Relaxed structures: Hg3ZnSeTe3

In Hg3ZnSeTe3, every Hg atom was replaced by Be, Mg or Pb. Each began in the structure of Hg3ZnSeTe3, and the atoms and the lattice relaxed within its symmetry.

Hg3ZnSeTe3 (Pm), relaxed in PBEsol (our DFT code):
{"group": "Pm", "cell": {"a": 7.702, "b": 4.463, "c": 7.735, "beta": 109.54}, "sites": [["Hg", "1a", 0.006, 0, 0.9928], ["Hg", "1a", 0.5087, 0, 0.5058], ["Hg", "1b", 0.004, 0.5, 0.5145], ["Se", "1b", 0.1395, 0.5, 0.8806], ["Te", "1a", 0.1263, 0, 0.3756], ["Te", "1a", 0.6142, 0, 0.8866], ["Te", "1b", 0.6194, 0.5, 0.3546], ["Zn", "1b", 0.4818, 0.5, 0.9895]]}

Hg3ZnSeTe3 (Pm), relaxed in BEEF-vdW (VASP):
{"group": "Pm", "cell": {"a": 7.962, "b": 4.609, "c": 7.997, "beta": 109.59}, "sites": [["Hg", "1a", 0.0058, 0, 0.9937], ["Hg", "1a", 0.5095, 0, 0.5068], ["Hg", "1b", 0.003, 0.5, 0.5126], ["Se", "1b", 0.142, 0.5, 0.8803], ["Te", "1a", 0.127, 0, 0.3758], ["Te", "1a", 0.613, 0, 0.8871], ["Te", "1b", 0.6183, 0.5, 0.3537], ["Zn", "1b", 0.4814, 0.5, 0.99]]}

Hg3ZnSeTe3 (Pm), relaxed in r2SCAN+SOC (our DFT code):
{"group": "Pm", "cell": {"a": 7.747, "b": 4.49, "c": 7.785, "beta": 109.52}, "sites": [["Hg", "1a", 0.0058, 0, 0.9931], ["Hg", "1a", 0.5086, 0, 0.5056], ["Hg", "1b", 0.0041, 0.5, 0.5146], ["Se", "1b", 0.1399, 0.5, 0.8806], ["Te", "1a", 0.1262, 0, 0.3756], ["Te", "1a", 0.6142, 0, 0.8856], ["Te", "1b", 0.6196, 0.5, 0.3553], ["Zn", "1b", 0.4816, 0.5, 0.9896]]}

Hg3ZnSeTe3 (Pm), relaxed in HSE03 (our DFT code):
{"group": "Pm", "cell": {"a": 7.786, "b": 4.512, "c": 7.814, "beta": 109.51}, "sites": [["Hg", "1a", 0.006, 0, 0.9936], ["Hg", "1a", 0.5081, 0, 0.5052], ["Hg", "1b", 0.0041, 0.5, 0.5134], ["Se", "1b", 0.1385, 0.5, 0.8799], ["Te", "1a", 0.1265, 0, 0.3757], ["Te", "1a", 0.615, 0, 0.8855], ["Te", "1b", 0.6201, 0.5, 0.3566], ["Zn", "1b", 0.4816, 0.5, 0.9899]]}

Hg3ZnSeTe3 (Pm), relaxed in HSE06 (our DFT code):
{"group": "Pm", "cell": {"a": 7.776, "b": 4.506, "c": 7.801, "beta": 109.51}, "sites": [["Hg", "1a", 0.0059, 0, 0.9937], ["Hg", "1a", 0.5083, 0, 0.5052], ["Hg", "1b", 0.0041, 0.5, 0.5134], ["Se", "1b", 0.1383, 0.5, 0.8799], ["Te", "1a", 0.1266, 0, 0.3758], ["Te", "1a", 0.6151, 0, 0.8855], ["Te", "1b", 0.6202, 0.5, 0.3567], ["Zn", "1b", 0.4816, 0.5, 0.9899]]}

Hg3ZnSeTe3 (Pm), relaxed in LDA (SIESTA):
{"group": "Pm", "cell": {"a": 7.565, "b": 4.398, "c": 7.606, "beta": 109.5}, "sites": [["Hg", "1a", 0.0081, 0, 0.9936], ["Hg", "1a", 0.5073, 0, 0.5046], ["Hg", "1b", 0.0038, 0.5, 0.5138], ["Se", "1b", 0.1381, 0.5, 0.8804], ["Te", "1a", 0.1252, 0, 0.376], ["Te", "1a", 0.6155, 0, 0.8864], ["Te", "1b", 0.6192, 0.5, 0.3553], ["Zn", "1b", 0.4828, 0.5, 0.99]]}

Be3ZnSeTe3 (Pm), relaxed in PBEsol (our DFT code):
{"group": "Pm", "cell": {"a": 6.875, "b": 3.964, "c": 6.89, "beta": 109.48}, "sites": [["Be", "1a", 0.4995, 0, 0.4999], ["Be", "1a", 0.9896, 0, 0.0093], ["Be", "1b", 0.5168, 0.5, 0.0072], ["Se", "1b", 0.8685, 0.5, 0.1068], ["Te", "1a", 0.3759, 0, 0.1265], ["Te", "1a", 0.8649, 0, 0.6372], ["Te", "1b", 0.3901, 0.5, 0.6319], ["Zn", "1b", 0.9947, 0.5, 0.4812]]}

Be3ZnSeTe3 (Pm), relaxed in BEEF-vdW (VASP):
{"group": "Pm", "cell": {"a": 6.998, "b": 4.031, "c": 7.014, "beta": 109.52}, "sites": [["Be", "1a", 0.4998, 0, 0.4999], ["Be", "1a", 0.989, 0, 0.0081], ["Be", "1b", 0.5167, 0.5, 0.0068], ["Se", "1b", 0.8678, 0.5, 0.1059], ["Te", "1a", 0.3761, 0, 0.1266], ["Te", "1a", 0.8637, 0, 0.6381], ["Te", "1b", 0.3916, 0.5, 0.632], ["Zn", "1b", 0.9954, 0.5, 0.4826]]}

Be3ZnSeTe3 (Pm), relaxed in HSE03 (our DFT code):
{"group": "Pm", "cell": {"a": 6.929, "b": 3.99, "c": 6.946, "beta": 109.51}, "sites": [["Be", "1a", 0.5001, 0, 0.5005], ["Be", "1a", 0.9892, 0, 0.0082], ["Be", "1b", 0.5167, 0.5, 0.0069], ["Se", "1b", 0.8679, 0.5, 0.106], ["Te", "1a", 0.3762, 0, 0.1271], ["Te", "1a", 0.8642, 0, 0.6379], ["Te", "1b", 0.3909, 0.5, 0.6322], ["Zn", "1b", 0.9948, 0.5, 0.4812]]}

Mg3ZnSeTe3 (Pm), relaxed in PBEsol (our DFT code):
{"group": "Pm", "cell": {"a": 7.605, "b": 4.394, "c": 7.664, "beta": 109.7}, "sites": [["Mg", "1a", 0.0137, 0, 0.9883], ["Mg", "1a", 0.4965, 0, 0.4999], ["Mg", "1b", 0.0074, 0.5, 0.5219], ["Se", "1b", 0.1382, 0.5, 0.8815], ["Te", "1a", 0.1166, 0, 0.3705], ["Te", "1a", 0.6185, 0, 0.8832], ["Te", "1b", 0.6208, 0.5, 0.3608], ["Zn", "1b", 0.4883, 0.5, 0.994]]}

Mg3ZnSeTe3 (Pm), relaxed in BEEF-vdW (VASP):
{"group": "Pm", "cell": {"a": 7.749, "b": 4.477, "c": 7.779, "beta": 109.6}, "sites": [["Mg", "1a", 0.0133, 0, 0.9887], ["Mg", "1a", 0.4961, 0, 0.4991], ["Mg", "1b", 0.0077, 0.5, 0.5203], ["Se", "1b", 0.1333, 0.5, 0.8794], ["Te", "1a", 0.1183, 0, 0.3714], ["Te", "1a", 0.6203, 0, 0.8809], ["Te", "1b", 0.6223, 0.5, 0.3654], ["Zn", "1b", 0.4888, 0.5, 0.9949]]}

Mg3ZnSeTe3 (Pm), relaxed in HSE03 (our DFT code):
{"group": "Pm", "cell": {"a": 7.661, "b": 4.427, "c": 7.704, "beta": 109.62}, "sites": [["Mg", "1a", 0.0134, 0, 0.9889], ["Mg", "1a", 0.497, 0, 0.4998], ["Mg", "1b", 0.0075, 0.5, 0.5204], ["Se", "1b", 0.1348, 0.5, 0.8799], ["Te", "1a", 0.1184, 0, 0.3714], ["Te", "1a", 0.6198, 0, 0.8819], ["Te", "1b", 0.6219, 0.5, 0.3636], ["Zn", "1b", 0.4873, 0.5, 0.9941]]}

Mg3ZnSeTe3 (Pm), relaxed in HSE06 (our DFT code):
{"group": "Pm", "cell": {"a": 7.655, "b": 4.423, "c": 7.698, "beta": 109.63}, "sites": [["Mg", "1a", 0.0133, 0, 0.9889], ["Mg", "1a", 0.4971, 0, 0.4999], ["Mg", "1b", 0.0074, 0.5, 0.5204], ["Se", "1b", 0.1348, 0.5, 0.8799], ["Te", "1a", 0.1184, 0, 0.3714], ["Te", "1a", 0.6197, 0, 0.882], ["Te", "1b", 0.6218, 0.5, 0.3635], ["Zn", "1b", 0.4873, 0.5, 0.994]]}

Pb3ZnSeTe3 (Pm), relaxed in PBEsol (our DFT code):
{"group": "Pm", "cell": {"a": 6.943, "b": 4.44, "c": 8.768, "beta": 90.67}, "sites": [["Pb", "1a", 0.5646, 0, 0.449], ["Pb", "1a", 0.9586, 0, 0.0802], ["Pb", "1b", 0.9444, 0.5, 0.6299], ["Se", "1b", 0.1396, 0.5, 0.914], ["Te", "1a", 0.1314, 0, 0.4447], ["Te", "1a", 0.6388, 0, 0.8256], ["Te", "1b", 0.6384, 0.5, 0.2173], ["Zn", "1b", 0.4841, 0.5, 0.9392]]}

Pb3ZnSeTe3 (Pm), relaxed in BEEF-vdW (VASP):
{"group": "Pm", "cell": {"a": 7.344, "b": 4.575, "c": 8.904, "beta": 90.64}, "sites": [["Pb", "1a", 0.0429, 0, 0.0741], ["Pb", "1a", 0.4565, 0, 0.4471], ["Pb", "1b", 0.0409, 0.5, 0.6341], ["Se", "1b", 0.8496, 0.5, 0.9177], ["Te", "1a", 0.3607, 0, 0.8249], ["Te", "1a", 0.873, 0, 0.4391], ["Te", "1b", 0.363, 0.5, 0.2204], ["Zn", "1b", 0.5134, 0.5, 0.9426]]}

Pb3ZnSeTe3 (Pm), relaxed in r2SCAN+SOC (our DFT code):
{"group": "Pm", "cell": {"a": 7.063, "b": 4.447, "c": 9.039, "beta": 90.52}, "sites": [["Pb", "1a", 0.5686, 0, 0.4464], ["Pb", "1a", 0.9561, 0, 0.0669], ["Pb", "1b", 0.9568, 0.5, 0.6259], ["Se", "1b", 0.1387, 0.5, 0.909], ["Te", "1a", 0.1418, 0, 0.45], ["Te", "1a", 0.6351, 0, 0.8358], ["Te", "1b", 0.6229, 0.5, 0.2209], ["Zn", "1b", 0.4798, 0.5, 0.9451]]}

Pb3ZnSeTe3 (Pm), relaxed in HSE03 (our DFT code):
{"group": "Pm", "cell": {"a": 7.116, "b": 4.491, "c": 8.907, "beta": 90.37}, "sites": [["Pb", "1a", 0.0453, 0, 0.0727], ["Pb", "1a", 0.4427, 0, 0.446], ["Pb", "1b", 0.0434, 0.5, 0.6318], ["Se", "1b", 0.8578, 0.5, 0.9132], ["Te", "1a", 0.3594, 0, 0.8293], ["Te", "1a", 0.8654, 0, 0.4456], ["Te", "1b", 0.3692, 0.5, 0.2194], ["Zn", "1b", 0.5168, 0.5, 0.942]]}

Pb3ZnSeTe3 (Pm), relaxed in HSE06 (our DFT code):
{"group": "Pm", "cell": {"a": 7.1, "b": 4.483, "c": 8.925, "beta": 90.36}, "sites": [["Pb", "1a", 0.0454, 0, 0.0718], ["Pb", "1a", 0.4412, 0, 0.4458], ["Pb", "1b", 0.0432, 0.5, 0.6314], ["Se", "1b", 0.8586, 0.5, 0.9123], ["Te", "1a", 0.3594, 0, 0.8304], ["Te", "1a", 0.8642, 0, 0.4465], ["Te", "1b", 0.3708, 0.5, 0.2195], ["Zn", "1b", 0.5172, 0.5, 0.9423]]}

Pb3ZnSeTe3 (Pm), relaxed in LDA (SIESTA):
{"group": "Pm", "cell": {"a": 6.869, "b": 4.4, "c": 8.686, "beta": 90.92}, "sites": [["Pb", "1a", 0.5698, 0, 0.4525], ["Pb", "1a", 0.9626, 0, 0.0847], ["Pb", "1b", 0.9384, 0.5, 0.6262], ["Se", "1b", 0.1366, 0.5, 0.9125], ["Te", "1a", 0.1336, 0, 0.4435], ["Te", "1a", 0.6378, 0, 0.8265], ["Te", "1b", 0.6395, 0.5, 0.2162], ["Zn", "1b", 0.4816, 0.5, 0.9378]]}

Pb3ZnSeTe3 (Pm), held on the lattice of Hg3ZnSeTe3, relaxed in r2SCAN (our DFT code):
{"group": "Pm", "cell": {"a": 7.759, "b": 4.506, "c": 7.808, "beta": 109.39}, "sites": [["Pb", "1a", 0.0064, 0, 0.8995], ["Pb", "1a", 0.4258, 0, 0.4278], ["Pb", "1b", 0.0945, 0.5, 0.5511], ["Se", "1b", 0.2279, 0.5, 0.0566], ["Te", "1a", 0.5682, 0, 0.8542], ["Te", "1a", 0.9742, 0, 0.2814], ["Te", "1b", 0.6776, 0.5, 0.4058], ["Zn", "1b", 0.5254, 0.5, 0.0236]]}

Pb3ZnSeTe3 (Pm), held on the lattice of Hg3ZnSeTe3, relaxed in PBEsol (our DFT code):
{"group": "Pm", "cell": {"a": 7.691, "b": 4.468, "c": 7.733, "beta": 109.34}, "sites": [["Pb", "1a", 0.0014, 0, 0.8972], ["Pb", "1a", 0.418, 0, 0.4122], ["Pb", "1b", 0.1078, 0.5, 0.5701], ["Se", "1b", 0.228, 0.5, 0.0631], ["Te", "1a", 0.564, 0, 0.8461], ["Te", "1a", 0.9742, 0, 0.2905], ["Te", "1b", 0.6814, 0.5, 0.4003], ["Zn", "1b", 0.5252, 0.5, 0.0206]]}

Pb3ZnSeTe3 (Pm), held on the lattice of Hg3ZnSeTe3, relaxed in BEEF-vdW (VASP):
{"group": "Pm", "cell": {"a": 7.951, "b": 4.615, "c": 7.997, "beta": 109.41}, "sites": [["Pb", "1a", 0.0061, 0, 0.9052], ["Pb", "1a", 0.4293, 0, 0.4292], ["Pb", "1b", 0.0913, 0.5, 0.5523], ["Se", "1b", 0.2274, 0.5, 0.0557], ["Te", "1a", 0.5705, 0, 0.8532], ["Te", "1a", 0.9784, 0, 0.2866], ["Te", "1b", 0.6765, 0.5, 0.4006], ["Zn", "1b", 0.5205, 0.5, 0.0171]]}

Pb3ZnSeTe3 (Pm), held on the lattice of Hg3ZnSeTe3, relaxed in HSE03 (our DFT code):
{"group": "Pm", "cell": {"a": 7.78, "b": 4.516, "c": 7.813, "beta": 109.39}, "sites": [["Pb", "1a", 0.0123, 0, 0.9082], ["Pb", "1a", 0.4264, 0, 0.4241], ["Pb", "1b", 0.0891, 0.5, 0.5472], ["Se", "1b", 0.2323, 0.5, 0.0669], ["Te", "1a", 0.5711, 0, 0.85], ["Te", "1a", 0.968, 0, 0.2812], ["Te", "1b", 0.677, 0.5, 0.4042], ["Zn", "1b", 0.5237, 0.5, 0.0181]]}

Pb3ZnSeTe3 (Pm), held on the lattice of Hg3ZnSeTe3, relaxed in HSE06 (our DFT code):
{"group": "Pm", "cell": {"a": 7.772, "b": 4.51, "c": 7.795, "beta": 109.4}, "sites": [["Pb", "1a", 0.0125, 0, 0.9084], ["Pb", "1a", 0.4268, 0, 0.4233], ["Pb", "1b", 0.089, 0.5, 0.5463], ["Se", "1b", 0.2326, 0.5, 0.0678], ["Te", "1a", 0.5704, 0, 0.8497], ["Te", "1a", 0.9673, 0, 0.2806], ["Te", "1b", 0.6776, 0.5, 0.4055], ["Zn", "1b", 0.5238, 0.5, 0.0184]]}
